Relaxed structures: BiSb3Se4Te2

In BiSb3Se4Te2, one Sb atom in 9 (site 2 of 3) was replaced by P or Sn. All runs used one cell of 30 atoms, in which the atoms and the lattice relaxed.

BiSb3Se4Te2 (P1), relaxed in r2SCAN+D3(BJ) (our DFT code):
30
Lattice="0.8415 4.1324 -7.1363 -10.0287 -2.0627 0.0382 -0.849 8.279 7.1436" pbc="T T T"
Te -9.133 2.07 -7.066
Sb -7.121 4.137 -5.669
Sb -1.626 4.135 -4.977
Se -5.905 2.072 -4.313
Te -9.591 4.141 -3.56
Se -3.286 4.137 -2.876
Se -3.289 8.274 -2.873
Sb -7.814 2.077 -2.076
Sb -7.816 6.214 -2.073
Bi -1.818 2.065 -1.443
Bi -1.82 6.202 -1.441
Se -6.369 0.004 -0.732
Se -6.372 4.141 -0.729
Se -6.374 8.278 -0.727
Te -9.977 2.074 0.073
Te -9.979 6.212 0.075
Se -3.735 2.067 0.839
Se -3.737 6.205 0.841
Se -3.74 10.342 0.844
Sb -7.965 4.142 1.47
Sb -7.968 8.279 1.472
Sb -2.47 4.14 2.162
Sb -2.472 8.277 2.164
Se -6.749 2.076 2.826
Se -6.752 6.213 2.829
Te -10.435 4.146 3.579
Te -10.438 8.283 3.581
Se -4.133 8.279 4.265
Sb -8.66 6.219 5.066
Bi -2.664 6.207 5.698

BiSb3Se4Te2 (P1), relaxed in rVV10 (our DFT code):
30
Lattice="0.862 4.2409 -7.3065 -9.9131 -2.1206 0.0794 -0.8635 8.4898 7.3109" pbc="T T T"
Te -9.005 2.121 -7.2
Sb -6.985 4.238 -5.767
Sb -1.621 4.247 -5.098
Se -5.728 2.123 -4.371
Te -9.461 4.242 -3.6
Se -3.341 4.245 -2.924
Se -3.342 8.488 -2.923
Sb -7.62 2.126 -2.097
Sb -7.62 6.369 -2.096
Bi -1.875 2.12 -1.469
Bi -1.875 6.363 -1.467
Se -6.178 -0.002 -0.719
Se -6.178 4.242 -0.718
Se -6.179 8.485 -0.716
Te -9.867 2.124 0.108
Te -9.868 6.367 0.11
Se -3.789 2.119 0.849
Se -3.79 6.363 0.851
Se -3.79 10.606 0.852
Sb -7.848 4.241 1.541
Sb -7.848 8.484 1.543
Sb -2.483 4.25 2.21
Sb -2.484 8.493 2.211
Se -6.59 2.125 2.937
Se -6.591 6.369 2.939
Te -10.323 4.245 3.708
Te -10.324 8.488 3.71
Se -4.204 8.491 4.385
Sb -8.483 6.372 5.212
Bi -2.738 6.366 5.841

BiSb3Se4Te2 (P1), relaxed in BEEF-vdW (VASP):
30
Lattice="0.8759 4.2036 -7.3089 -10.7309 -2.1008 0.0031 -0.8793 8.4147 7.3129" pbc="T T T"
Te -9.797 2.103 -7.287
Sb -7.665 4.206 -5.826
Sb -1.719 4.206 -5.099
Se -6.461 2.105 -4.475
Te -10.281 4.205 -3.673
Se -3.344 4.208 -2.96
Se -3.345 8.414 -2.958
Sb -8.525 2.111 -2.123
Sb -8.526 6.317 -2.122
Bi -1.812 2.101 -1.503
Bi -1.813 6.307 -1.502
Se -7.021 -0.003 -0.769
Se -7.022 4.203 -0.767
Se -7.023 8.409 -0.766
Te -10.674 2.106 0.023
Te -10.675 6.312 0.024
Se -3.825 2.1 0.85
Se -3.826 6.306 0.851
Se -3.827 10.512 0.853
Sb -8.542 4.208 1.484
Sb -8.543 8.414 1.485
Sb -2.596 4.208 2.212
Sb -2.598 8.415 2.213
Se -7.338 2.108 2.835
Se -7.34 6.314 2.837
Te -11.158 4.208 3.637
Te -11.159 8.414 3.638
Se -4.222 8.416 4.352
Sb -9.403 6.32 5.189
Bi -2.69 6.309 5.809

BiSb3Se4Te2 (P1), relaxed in HSE06+D3(BJ) (our DFT code):
30
Lattice="0.8241 4.0747 -7.0218 -9.6264 -2.035 0.0599 -0.8285 8.156 7.0252" pbc="T T T"
Te -8.751 2.041 -6.918
Sb -6.813 4.077 -5.559
Sb -1.565 4.077 -4.903
Se -5.575 2.042 -4.205
Te -9.19 4.077 -3.489
Se -3.261 4.078 -2.824
Se -3.262 8.155 -2.823
Sb -7.406 2.042 -2.034
Sb -7.407 6.119 -2.033
Bi -1.817 2.038 -1.417
Bi -1.818 6.115 -1.415
Se -5.994 0.001 -0.706
Se -5.995 4.078 -0.704
Se -5.997 8.155 -0.703
Te -9.577 2.044 0.105
Te -9.578 6.121 0.106
Se -3.686 2.038 0.821
Se -3.687 6.114 0.822
Se -3.689 10.191 0.823
Sb -7.639 4.079 1.464
Sb -7.64 8.156 1.465
Sb -2.39 4.079 2.12
Sb -2.392 8.156 2.122
Se -6.401 2.044 2.817
Se -6.402 6.121 2.819
Te -10.015 4.079 3.534
Te -10.017 8.156 3.535
Se -4.088 8.157 4.2
Sb -8.233 6.121 4.99
Bi -2.644 6.117 5.607

P substituting for Sb (site 2 of 3) in BiSb3Se4Te2 (P1), 1 in 9, relaxed in r2SCAN+D3(BJ) (our DFT code):
30
Lattice="0.8482 4.1131 -7.1207 -10.0649 -2.0621 0.0372 -0.8378 8.2137 7.1146" pbc="T T T"
Te -9.178 2.082 -7.033
P -6.9 4.089 -5.671
Sb -1.596 4.075 -4.977
Se -5.948 2.322 -4.476
Te -9.588 4.092 -3.59
Se -3.269 4.124 -2.865
Se -3.294 8.191 -2.881
Sb -7.858 6.091 -2.092
Sb -7.957 2.061 -2.006
Bi -1.845 2.068 -1.455
Bi -1.716 6.135 -1.48
Se -6.422 4.098 -0.719
Se -6.4 8.23 -0.746
Se -6.465 0.008 -0.486
Te -9.972 2.023 0.103
Te -9.933 6.159 0.091
Se -3.75 2.065 0.811
Se -3.761 6.175 0.829
Se -3.715 10.257 0.812
Sb -7.999 8.317 1.422
Sb -7.99 4.072 1.464
Sb -2.568 4.111 2.154
Sb -2.5 8.188 2.158
Se -6.8 1.76 2.669
Se -6.808 6.179 2.842
Te -0.415 10.277 3.516
Te -10.436 4.101 3.565
Se -4.157 8.227 4.26
Sb -8.683 6.125 5.041
Bi -2.598 6.2 5.719

P substituting for Sb (site 2 of 3) in BiSb3Se4Te2 (P1), 1 in 9, relaxed in rVV10 (our DFT code):
30
Lattice="0.8659 4.2185 -7.2757 -9.9567 -2.1159 0.0754 -0.8536 8.4195 7.2669" pbc="T T T"
Te -9.062 2.132 -7.154
P -6.75 4.185 -5.752
Sb -1.598 4.177 -5.084
Se -5.787 2.371 -4.509
Te -9.466 4.194 -3.634
Se -3.32 4.228 -2.902
Se -3.36 8.396 -2.933
Sb -7.679 6.253 -2.118
Sb -7.796 2.127 -2.042
Bi -1.895 2.117 -1.471
Bi -1.752 6.285 -1.503
Se -6.236 4.204 -0.717
Se -6.21 8.422 -0.744
Se -6.287 -0.003 -0.459
Te -9.865 2.075 0.135
Te -9.83 6.318 0.123
Se -3.809 2.119 0.822
Se -3.822 6.329 0.83
Se -3.779 10.509 0.819
Sb -7.865 4.172 1.52
Sb -7.875 8.5 1.496
Sb -2.603 4.224 2.199
Sb -2.535 8.4 2.198
Se -6.643 1.82 2.772
Se -6.639 6.345 2.94
Te -10.331 4.206 3.681
Te -10.369 8.418 3.669
Se -4.245 8.441 4.374
Sb -8.524 6.274 5.189
Bi -2.672 6.355 5.842

P substituting for Sb (site 2 of 3) in BiSb3Se4Te2 (P1), 1 in 9, relaxed in BEEF-vdW (VASP):
30
Lattice="0.8772 4.1838 -7.2892 -10.7632 -2.1071 -0.0096 -0.8536 8.3507 7.282" pbc="T T T"
Te -9.849 2.1 -7.257
P -7.467 4.16 -5.848
Sb -1.704 4.155 -5.105
Se -6.481 2.371 -4.678
Te 0.437 2.104 -3.665
Te -10.276 4.146 -3.702
Se -3.341 8.34 -2.953
Se -3.34 4.197 -2.945
Sb -8.543 6.177 -2.158
Sb -8.624 2.068 -2.054
Bi -1.852 2.105 -1.522
Bi -1.724 6.243 -1.539
Bi -1.742 10.491 -1.444
Se -7.055 4.156 -0.759
Se -7.034 8.354 -0.808
Se -7.098 0.01 -0.549
Te -10.677 2.054 0.039
Te -10.607 6.244 0.036
Se -3.845 2.083 0.83
Se -3.804 10.432 0.831
Se -3.843 6.282 0.861
Sb -8.578 8.466 1.396
Sb -8.577 4.133 1.466
Sb -2.661 4.172 2.213
Sb -2.598 8.319 2.208
Se -7.372 1.754 2.666
Se -7.424 6.264 2.85
Te -11.146 4.16 3.62
Se -4.221 8.354 4.356
Sb -9.402 6.226 5.127

P substituting for Sb (site 2 of 3) in BiSb3Se4Te2 (P1), 1 in 9, relaxed in HSE06+D3(BJ) (our DFT code):
30
Lattice="0.8276 4.058 -7.0023 -9.6573 -2.0368 0.0547 -0.8117 8.0879 6.9878" pbc="T T T"
Te -8.772 2.069 -6.873
P -6.607 4.025 -5.547
Sb -1.56 4.02 -4.896
Se -5.642 2.276 -4.348
Te -9.162 4.024 -3.553
Se -3.233 4.064 -2.809
Se -3.251 8.066 -2.821
Sb -7.458 5.998 -2.076
Sb -7.559 2.034 -1.974
Bi -1.824 2.037 -1.427
Bi -1.676 6.04 -1.446
Se -6.041 4.034 -0.714
Se -6.015 8.098 -0.733
Se -6.118 -0.003 -0.452
Te -9.55 1.966 0.146
Te -9.541 6.075 0.113
Se -3.697 2.034 0.798
Se -3.689 6.073 0.788
Se -3.665 10.105 0.783
Sb -7.649 4.027 1.441
Sb -7.64 8.173 1.412
Sb -2.482 4.049 2.112
Sb -2.425 8.073 2.109
Se -6.469 1.746 2.659
Se -6.433 6.082 2.805
Te -0.392 10.113 3.435
Te -10.014 4.035 3.503
Se -4.119 8.115 4.185
Sb -8.268 6.029 4.978
Bi -2.571 6.115 5.614

Sn substituting for Sb (site 2 of 3) in BiSb3Se4Te2 (P1), 1 in 9, relaxed in r2SCAN+D3(BJ) (our DFT code):
30
Lattice="0.8345 4.1136 -7.1205 -9.9957 -2.0619 0.0285 -0.8335 8.2588 7.139" pbc="T T T"
Te -9.114 2.056 -7.067
Sn -7.147 4.127 -5.647
Sb -1.619 4.13 -4.972
Se -5.884 2.031 -4.291
Te -9.558 4.115 -3.553
Se -3.294 4.127 -2.879
Se -3.29 8.246 -2.881
Sb -7.722 2.033 -2.089
Sb -7.762 6.195 -2.078
Bi -1.835 2.059 -1.443
Bi -1.831 6.187 -1.426
Se -6.325 -0.009 -0.766
Se -6.315 4.114 -0.727
Se -6.321 8.233 -0.718
Te -9.943 2.057 0.053
Te -9.962 6.187 0.07
Se -3.736 2.059 0.838
Se -3.735 6.186 0.858
Se -3.744 10.319 0.852
Sb -7.94 4.114 1.465
Sb -7.94 8.248 1.479
Sb -2.417 4.127 2.167
Sb -2.455 8.248 2.162
Se -6.725 2.099 2.845
Se -6.703 6.186 2.82
Te -10.4 4.131 3.569
Te -10.385 8.248 3.578
Se -4.135 8.262 4.257
Sb -8.589 6.216 5.058
Bi -2.666 6.196 5.698

Sn substituting for Sb (site 2 of 3) in BiSb3Se4Te2 (P1), 1 in 9, relaxed in rVV10 (our DFT code):
30
Lattice="0.8466 4.217 -7.2813 -9.9058 -2.129 0.0478 -0.8314 8.4889 7.3149" pbc="T T T"
Te -9.032 2.089 -7.211
Sn -7.005 4.22 -5.761
Sb -1.643 4.243 -5.079
Se -5.718 2.037 -4.368
Te -9.47 4.212 -3.606
Se -3.364 4.241 -2.914
Sb -7.557 2.063 -2.135
Sb -7.59 6.345 -2.112
Bi -1.893 2.113 -1.458
Bi -1.871 6.356 -1.447
Se -6.142 -0.032 -0.806
Se -6.139 4.208 -0.728
Se -6.142 8.444 -0.715
Te -9.87 2.107 0.07
Te -9.873 6.338 0.093
Se -3.799 2.116 0.857
Se -3.793 6.368 0.883
Se -3.797 10.596 0.883
Sb -7.83 4.208 1.521
Sb -7.828 8.456 1.54
Sb -2.434 4.254 2.229
Sb -2.473 8.474 2.218
Se -6.561 2.167 2.941
Se -6.553 6.34 2.915
Te -10.308 4.228 3.68
Te -10.284 8.465 3.701
Se -4.186 4.265 4.374
Se -4.198 8.487 4.39
Sb -8.43 6.377 5.194
Bi -2.717 6.376 5.855

Sn substituting for Sb (site 2 of 3) in BiSb3Se4Te2 (P1), 1 in 9, relaxed in BEEF-vdW (VASP):
30
Lattice="0.8857 4.1993 -7.3058 -10.6311 -2.1079 0.0249 -0.875 8.4017 7.3092" pbc="T T T"
Sn -7.609 4.215 -5.761
Sb -1.704 4.215 -5.11
Se -6.377 2.039 -4.399
Te -10.179 4.188 -3.65
Se -3.337 4.205 -2.976
Se -3.329 8.398 -2.987
Sb -8.355 2.061 -2.108
Sb -8.401 6.312 -2.099
Bi -1.808 2.102 -1.514
Bi -1.83 6.31 -1.493
Se -6.931 -0.009 -0.786
Se -6.897 4.181 -0.735
Se -6.909 8.376 -0.731
Te -10.566 2.087 0.027
Te -10.586 6.292 0.037
Te -10.564 10.497 0.037
Se -3.819 2.087 0.839
Se -3.82 10.504 0.844
Se -3.817 6.298 0.855
Sb -8.436 4.192 1.513
Sb -8.442 8.384 1.523
Sb -2.541 4.188 2.208
Sb -2.584 8.398 2.198
Se -7.251 2.155 2.91
Se -7.226 6.292 2.857
Te -0.432 6.294 3.628
Te -11.038 8.387 3.658
Se -4.22 8.412 4.333
Sb -9.29 6.322 5.212
Bi -2.701 6.299 5.797

Sn substituting for Sb (site 2 of 3) in BiSb3Se4Te2 (P1), 1 in 9, relaxed in HSE06+D3(BJ) (our DFT code):
30
Lattice="0.8264 4.0657 -7.0108 -9.636 -2.0354 0.0602 -0.8195 8.1182 7.0041" pbc="T T T"
Te -8.758 2.039 -6.902
Sn -6.828 4.07 -5.54
Sb -1.574 4.068 -4.899
Se -5.564 2.004 -4.179
Te -9.204 4.052 -3.491
Se -3.267 4.064 -2.826
Sb -7.381 2.009 -2.04
Sb -7.396 6.095 -2.037
Bi -1.82 2.03 -1.416
Bi -1.801 6.094 -1.418
Se -5.993 0.003 -0.732
Se -5.978 4.062 -0.698
Se -5.984 8.111 -0.707
Te -9.587 2.02 0.097
Te -9.585 6.087 0.103
Se -3.702 2.023 0.809
Se -3.7 6.09 0.818
Se -3.704 10.149 0.804
Sb -7.63 4.048 1.461
Sb -7.633 8.122 1.466
Sb -2.387 4.057 2.115
Sb -2.401 8.111 2.101
Se -6.386 2.055 2.833
Se -6.391 6.085 2.808
Te -10.024 4.054 3.52
Te -10.013 8.113 3.519
Se -4.099 4.063 4.173
Se -4.098 8.119 4.175
Sb -8.233 6.098 4.978
Bi -2.638 6.088 5.59
